Nb3AlN4 (Pm-3m)

Nb3AlN4 was modelled from Nb3VN4 (Pm-3m; itself made from NbN by substitution) by replacing V by Al.

Structure relaxed by PBE in the program VASP. Relaxed separately: the machine-learned potential MACE-MPA-0.

Computing times, on virtual CPUs of a shared server
Method | k-points | Work | Runs | Total CPU time
PBE (VASP) | 9×9×9 | 6 cells of 8 atoms, relaxed, some with elastic constants | 43 | 3.2 h
r2SCAN (VASP) | 9×9×9 | 6 cells of 8 atoms, relaxed | 26 | 2 h
This crystal was computed as one of a series. A total includes any relaxation, mostly from another method's geometry, and further runs for band edges, spin states, other properties or references, whose cells and meshes can differ.

A machine-learned potential finds that this structure, once disturbed, distorts and gains at least 113 meV per atom. The density of states is a broadened average over interpolated bands, and can be 20% or more from the value at the Fermi level itself.

Cubic, Pm-3m (No. 221), with a = 4.379 Å
N 3d (0, 0, 1/2), 1b (1/2, 1/2, 1/2)
Al 1a (0, 0, 0)
Nb 3c (0, 1/2, 1/2)

Property | PBE | MACE-MPA-0
Formation energy (eV/atom) | −0.845 | −0.790
Volume per atom (Å³) | 10.50 | 10.69
Bulk modulus (GPa) | 276 | 315
Density of states at E_F (states/eV per atom) | 0.54 | n/a
Shear modulus (GPa) | 73 | 50

It has no band gap in PBE, and the states at the Fermi level are mainly Nb d.

At 0 K, MACE-MPA-0 finds it unstable, with imaginary vibration at the zone centre (down to 335i cm⁻¹).